Relaxed structures: Sn2SSe3

In Sn2SSe3, every Sn atom was replaced by V or Mo. Each began in the structure of Sn2SSe3, and the atoms and the lattice relaxed within its symmetry.

Sn2SSe3 (Pmn21), relaxed in r2SCAN+rVV10 (VASP):
{"group": "Pmn2_1", "cell": {"a": 3.789, "b": 6.555, "c": 12.385}, "sites": [["S", "2a", 0, 0.7505, 0.1156], ["Se", "2a", 0, 0.0816, 0.3719], ["Se", "2a", 0, 0.4157, 0.8721], ["Se", "2a", 0, 0.749, 0.629], ["Sn", "2a", 0, 0.0817, 0.0005], ["Sn", "2a", 0, 0.4143, 0.4995]]}

Sn2SSe3 (Pmn21), relaxed in rev-vdW-DF2 (VASP):
{"group": "Pmn2_1", "cell": {"a": 3.819, "b": 6.606, "c": 12.151}, "sites": [["S", "2a", 0, 0.7503, 0.1196], ["Se", "2a", 0, 0.0808, 0.3676], ["Se", "2a", 0, 0.4151, 0.8676], ["Se", "2a", 0, 0.7482, 0.634], ["Sn", "2a", 0, 0.0818, 0.0009], ["Sn", "2a", 0, 0.4142, 0.4991]]}

V2SSe3 (Pmn21), spin-polarized, relaxed in rev-vdW-DF2 (VASP):
{"group": "Pmn2_1", "cell": {"a": 3.286, "b": 5.694, "c": 12.316}, "sites": [["S", "2a", 0, 0.7502, 0.1157], ["Se", "2a", 0, 0.0784, 0.3694], ["Se", "2a", 0, 0.416, 0.8722], ["Se", "2a", 0, 0.7468, 0.6286], ["V", "2a", 0, 0.0764, 0.0021], ["V", "2a", 0, 0.4059, 0.5006]]}

Mo2SSe3 (Pmn21), relaxed in r2SCAN+rVV10 (VASP):
{"group": "Pmn2_1", "cell": {"a": 3.261, "b": 5.918, "c": 12.808}, "sites": [["Mo", "2a", 0, 0.005, 0.9938], ["Mo", "2a", 0, 0.3735, 0.5066], ["S", "2a", 0, 0.7312, 0.1327], ["Se", "2a", 0, 0.1015, 0.3545], ["Se", "2a", 0, 0.3909, 0.8903], ["Se", "2a", 0, 0.7608, 0.6107]]}

Mo2SSe3 (Pmn21), relaxed in rev-vdW-DF2 (VASP):
{"group": "Pmn2_1", "cell": {"a": 3.253, "b": 5.929, "c": 12.652}, "sites": [["Mo", "2a", 0, 0.0046, 0.9935], ["Mo", "2a", 0, 0.3745, 0.5071], ["S", "2a", 0, 0.7319, 0.1356], ["Se", "2a", 0, 0.1044, 0.3515], ["Se", "2a", 0, 0.3893, 0.8885], ["Se", "2a", 0, 0.7607, 0.6124]]}

V2SSe3 (Pmn21), held on the lattice of Sn2SSe3, spin-polarized, relaxed in r2SCAN+rVV10 (VASP):
{"group": "Pmn2_1", "cell": {"a": 3.791, "b": 6.553, "c": 12.387}, "sites": [["S", "2a", 0, 0.6766, 0.1087], ["Se", "2a", 0, 0.1571, 0.3795], ["Se", "2a", 0, 0.35, 0.9055], ["Se", "2a", 0, 0.8301, 0.5889], ["V", "2a", 0, 0.4545, 0.5001], ["V", "2a", 0, 0.9608, 0.0061]]}

V2SSe3 (Pmn21), held on the lattice of Sn2SSe3, spin-polarized, relaxed in rev-vdW-DF2 (VASP):
{"group": "Pmn2_1", "cell": {"a": 3.821, "b": 6.603, "c": 12.159}, "sites": [["S", "2a", 0, 0.6691, 0.1054], ["Se", "2a", 0, 0.1528, 0.3789], ["Se", "2a", 0, 0.35, 0.902], ["Se", "2a", 0, 0.8351, 0.5975], ["V", "2a", 0, 0.4539, 0.4941], ["V", "2a", 0, 0.9642, 0.0109]]}
